Tetragonal Ni5GaAs from first principles

The starting structure is a calculated one, made by putting other elements into a structure from the Materials Project or the Crystallography Open Database and relaxing it with the learned potential PET-OMat.

Our DFT code relaxed the cell in r2SCAN, with our DFT code's soft PAW datasets, plane waves to 500 eV, Gaussian smearing of 0.1 eV. A copy was also relaxed with PBEsol (our DFT code).

Computing times, on virtual CPUs of a shared AMD EPYC server
Method | k-points | One run
r2SCAN (our DFT code) | 10×10×6 | 72 s on 1 CPU
PBEsol (our DFT code) | 10×10×6 | 45 s on 1 CPU
LAK (VASP) | 10×10×6 | not given
HSE06 (our DFT code) | 8×8×5 | 1.9 min on 4 CPUs
PBEsol+DMFT (w2dynamics) | 14×14×8 | not given
One run is the wall time to compute the 7-atom cell from scratch, at fixed geometry with those k-points, plus any analysis of its bands, orbitals and charges, which differs between methods. DMFT's k-points and times are for primitive cells, which can have fewer atoms, and one run covers its bands and all the iterations of its loop.

The properties listed below are for a state with no moment on Ni. The resistivity is only the part that phonons cause in a perfect, ordered crystal, by the Boltzmann equation with harmonic phonons and no thermal expansion. In tests, half of 74 compounds measured 1.1 to 2 times r2SCAN's value, or 1.2 to 2.1 times PBEsol's, in part from their defects. A quarter measured more, carbides often several times as much, and a few about a third less than was computed. The mean over directions is the inverse of the mean conductivity, and is near a polycrystal's value.

data_Ni5GaAs
_symmetry_space_group_name_H-M 'P4/mmm'
_symmetry_Int_Tables_number 123
_cell_length_a 3.628
_cell_length_b 3.628
_cell_length_c 6.329
_cell_angle_alpha 90
_cell_angle_beta 90
_cell_angle_gamma 90
loop_
_atom_site_label
_atom_site_fract_x
_atom_site_fract_y
_atom_site_fract_z
Ni1 0 0 0
Ni2 0 0.5 0.2713
Ga1 0.5 0.5 0
As1 0 0 0.5

At 0 K, r2SCAN finds no imaginary vibration in a supercell of 224 atoms.

Method | Formation energy (eV/atom) | Volume per atom (Å³) | Resistivity from phonons at 300 K (mean over directions), in μΩ cm | Bulk modulus (GPa)
r2SCAN | −0.286 | 11.90 | 13.3 | n/a
PBEsol | −0.322 | 11.79 | 13.0 | 195

It has no band gap in r2SCAN, and the states at the Fermi level are mainly Ni d. It has none in HSE06 either. Dynamical mean-field theory (PBEsol+DMFT in w2dynamics; U = 8.5 eV and J = 0.93 eV on Ni d; a static U of 2 eV on As p) describes the paramagnet at 600 K. Such results depend on U and J, and some true Mott insulators stay metals. The paramagnet is a Fermi liquid. It has a mass enhancement of 1.4 and no large unscreened d moment.